Relaxed structures: La5RuTe4

The outermost plane of Ru on both faces of a (001) film of La5RuTe4 was replaced by Ti, Fe or Ir. The film has 30 atoms in its cell. They relaxed, at the in-plane lattice that an earlier step gave it.

A (001) film of La5RuTe4, about 10 Å thick (on the ordered crystal's own axes), relaxed in PBEsol:
30
Lattice="9.9276 0 0 0 9.9276 0 0 0 19.4247" pbc="T T F"
Te 5.843 1.922 6.406
Te 1.922 4.085 6.406
Te 8.006 5.843 6.406
Te 4.085 8.006 6.406
La 2.585 0.906 6.613
La 9.022 2.585 6.613
La 0.906 7.343 6.613
La 7.343 9.022 6.613
Ru 0 0 6.685
La 4.964 4.964 7.068
La 0 0 9.712
Te 3.05 0.89 9.712
La 5.932 2.194 9.712
Te 9.038 3.05 9.712
La 2.194 3.996 9.712
Ru 4.964 4.964 9.712
La 7.734 5.932 9.712
Te 0.89 6.877 9.712
La 3.996 7.734 9.712
Te 6.877 9.038 9.712
La 4.964 4.964 12.356
Ru 0 0 12.739
La 2.585 0.906 12.812
La 9.022 2.585 12.812
La 0.906 7.343 12.812
La 7.343 9.022 12.812
Te 5.843 1.922 13.019
Te 1.922 4.085 13.019
Te 8.006 5.843 13.019
Te 4.085 8.006 13.019

A (001) film of La5RuTe4, about 10 Å thick (on the ordered crystal's own axes), relaxed in r2SCAN:
30
Lattice="9.9276 0 0 0 9.9276 0 0 0 19.4247" pbc="T T F"
Te 5.844 1.931 6.328
Te 1.931 4.083 6.328
Te 7.996 5.844 6.328
Te 4.083 7.996 6.328
Ru 0 0 6.543
La 2.553 0.892 6.511
La 9.035 2.553 6.511
La 0.892 7.375 6.511
La 7.375 9.035 6.511
La 4.964 4.964 7.063
La 0 0 9.712
Te 3.033 0.898 9.712
La 5.92 2.181 9.712
Te 9.03 3.033 9.712
La 2.181 4.008 9.712
Ru 4.964 4.964 9.712
La 7.747 5.92 9.712
Te 0.898 6.895 9.712
La 4.008 7.747 9.712
Te 6.895 9.03 9.712
La 4.964 4.964 12.362
Ru 0 0 12.881
La 2.553 0.892 12.914
La 9.035 2.553 12.914
La 0.892 7.375 12.914
La 7.375 9.035 12.914
Te 5.844 1.931 13.097
Te 1.931 4.083 13.097
Te 7.996 5.844 13.097
Te 4.083 7.996 13.097

A (001) film of La5RuTe4, about 10 Å thick (on the ordered crystal's own axes), with Ti for the outermost Ru, spin-polarized, relaxed in PBEsol:
30
Lattice="9.9276 0 0 0 9.9276 0 0 0 19.6128" pbc="T T F"
Te 5.886 1.965 6.468
Te 1.965 4.042 6.468
Te 7.963 5.886 6.468
Te 4.042 7.963 6.468
La 2.845 0.969 6.728
La 8.958 2.845 6.728
La 0.969 7.083 6.728
La 7.083 8.958 6.728
Ti 0 0 6.765
La 4.964 4.964 7.147
La 0 0 9.806
Te 3.047 0.883 9.806
La 5.923 2.207 9.806
Te 9.044 3.047 9.806
La 2.207 4.004 9.806
Ru 4.964 4.964 9.806
La 7.721 5.923 9.806
Te 0.883 6.88 9.806
La 4.004 7.721 9.806
Te 6.88 9.044 9.806
La 4.964 4.964 12.465
Ti 0 0 12.848
La 2.845 0.969 12.885
La 8.958 2.845 12.885
La 0.969 7.083 12.885
La 7.083 8.958 12.885
Te 5.886 1.965 13.145
Te 1.965 4.042 13.145
Te 7.963 5.886 13.145
Te 4.042 7.963 13.145

A (001) film of La5RuTe4, about 10 Å thick (on the ordered crystal's own axes), with Ti for the outermost Ru, spin-polarized, relaxed in r2SCAN (doubtful):
30
Lattice="9.9276 0 0 0 9.9276 0 0 0 19.6128" pbc="T T F"
Te 5.866 1.958 6.391
Te 1.958 4.062 6.391
Te 7.969 5.866 6.391
Te 4.062 7.969 6.391
La 2.791 0.952 6.615
La 8.975 2.791 6.615
La 0.952 7.137 6.615
La 7.137 8.975 6.615
Ti 0 0 6.748
La 4.964 4.964 6.992
La 0 0 9.806
Te 3.053 0.876 9.806
La 5.897 2.282 9.806
Te 9.052 3.053 9.806
La 2.282 4.031 9.806
Ru 4.964 4.964 9.806
La 7.646 5.897 9.806
Te 0.876 6.874 9.806
La 4.031 7.646 9.806
Te 6.874 9.052 9.806
La 4.964 4.964 12.621
Ti 0 0 12.864
La 2.791 0.952 12.998
La 8.975 2.791 12.998
La 0.952 7.137 12.998
La 7.137 8.975 12.998
Te 5.866 1.958 13.222
Te 1.958 4.062 13.222
Te 7.969 5.866 13.222
Te 4.062 7.969 13.222

A (001) film of La5RuTe4, about 10 Å thick (on the ordered crystal's own axes), with Fe for the outermost Ru, relaxed in PBEsol:
30
Lattice="9.9276 0 0 0 9.9276 0 0 0 19.6128" pbc="T T F"
Te 5.85 1.912 6.519
Te 1.912 4.078 6.519
Te 8.016 5.85 6.519
Te 4.078 8.016 6.519
La 2.471 0.868 6.7
La 9.059 2.471 6.7
La 0.868 7.456 6.7
La 7.456 9.059 6.7
Fe 0 0 6.787
La 4.964 4.964 7.164
La 0 0 9.806
Te 3.041 0.901 9.806
La 5.934 2.175 9.806
Te 9.027 3.041 9.806
La 2.175 3.994 9.806
Ru 4.964 4.964 9.806
La 7.753 5.934 9.806
Te 0.901 6.887 9.806
La 3.994 7.753 9.806
Te 6.887 9.027 9.806
La 4.964 4.964 12.449
Fe 0 0 12.826
La 2.471 0.868 12.913
La 9.059 2.471 12.913
La 0.868 7.456 12.913
La 7.456 9.059 12.913
Te 5.85 1.912 13.094
Te 1.912 4.078 13.094
Te 8.016 5.85 13.094
Te 4.078 8.016 13.094

A (001) film of La5RuTe4, about 10 Å thick (on the ordered crystal's own axes), with Fe for the outermost Ru, relaxed in r2SCAN:
30
Lattice="9.9276 0 0 0 9.9276 0 0 0 19.6128" pbc="T T F"
Te 5.845 1.917 6.445
Te 1.917 4.082 6.445
Te 8.011 5.845 6.445
Te 4.082 8.011 6.445
La 2.453 0.862 6.611
La 9.065 2.453 6.611
La 0.862 7.474 6.611
La 7.474 9.065 6.611
Fe 0 0 6.665
La 4.964 4.964 7.157
La 0 0 9.806
Te 3.024 0.905 9.806
La 5.921 2.167 9.806
Te 9.023 3.024 9.806
La 2.167 4.007 9.806
Ru 4.964 4.964 9.806
La 7.761 5.921 9.806
Te 0.905 6.904 9.806
La 4.007 7.761 9.806
Te 6.904 9.023 9.806
La 4.964 4.964 12.455
Fe 0 0 12.948
La 2.453 0.862 13.001
La 9.065 2.453 13.001
La 0.862 7.474 13.001
La 7.474 9.065 13.001
Te 5.845 1.917 13.168
Te 1.917 4.082 13.168
Te 8.011 5.845 13.168
Te 4.082 8.011 13.168

A (001) film of La5RuTe4, about 10 Å thick (on the ordered crystal's own axes), with Ir for the outermost Ru, relaxed in PBEsol:
30
Lattice="9.9276 0 0 0 9.9276 0 0 0 19.6128" pbc="T T F"
Te 5.83 1.921 6.499
Te 1.921 4.097 6.499
Te 8.006 5.83 6.499
Te 4.097 8.006 6.499
La 2.633 0.93 6.703
La 8.998 2.633 6.703
La 0.93 7.295 6.703
La 7.295 8.998 6.703
Ir 0 0 6.79
La 4.964 4.964 7.166
La 0 0 9.806
Te 3.049 0.894 9.806
La 5.928 2.189 9.806
Te 9.034 3.049 9.806
La 2.189 3.999 9.806
Ru 4.964 4.964 9.806
La 7.739 5.928 9.806
Te 0.894 6.879 9.806
La 3.999 7.739 9.806
Te 6.879 9.034 9.806
La 4.964 4.964 12.447
Ir 0 0 12.823
La 2.633 0.93 12.91
La 8.998 2.633 12.91
La 0.93 7.295 12.91
La 7.295 8.998 12.91
Te 5.83 1.921 13.114
Te 1.921 4.097 13.114
Te 8.006 5.83 13.114
Te 4.097 8.006 13.114

A (001) film of La5RuTe4, about 10 Å thick (on the ordered crystal's own axes), with Ir for the outermost Ru, relaxed in r2SCAN:
30
Lattice="9.9276 0 0 0 9.9276 0 0 0 19.6128" pbc="T T F"
Te 5.829 1.929 6.416
Te 1.929 4.099 6.416
Te 7.999 5.829 6.416
Te 4.099 7.999 6.416
La 2.613 0.92 6.616
La 9.007 2.613 6.616
La 0.92 7.315 6.616
La 7.315 9.007 6.616
Ir 0 0 6.694
La 4.964 4.964 7.158
La 0 0 9.806
Te 3.035 0.897 9.806
La 5.92 2.183 9.806
Te 9.031 3.035 9.806
La 2.183 4.007 9.806
Ru 4.964 4.964 9.806
La 7.744 5.92 9.806
Te 0.897 6.892 9.806
La 4.007 7.744 9.806
Te 6.892 9.031 9.806
La 4.964 4.964 12.455
Ir 0 0 12.918
La 2.613 0.92 12.997
La 9.007 2.613 12.997
La 0.92 7.315 12.997
La 7.315 9.007 12.997
Te 5.829 1.929 13.197
Te 1.929 4.099 13.197
Te 7.999 5.829 13.197
Te 4.099 7.999 13.197
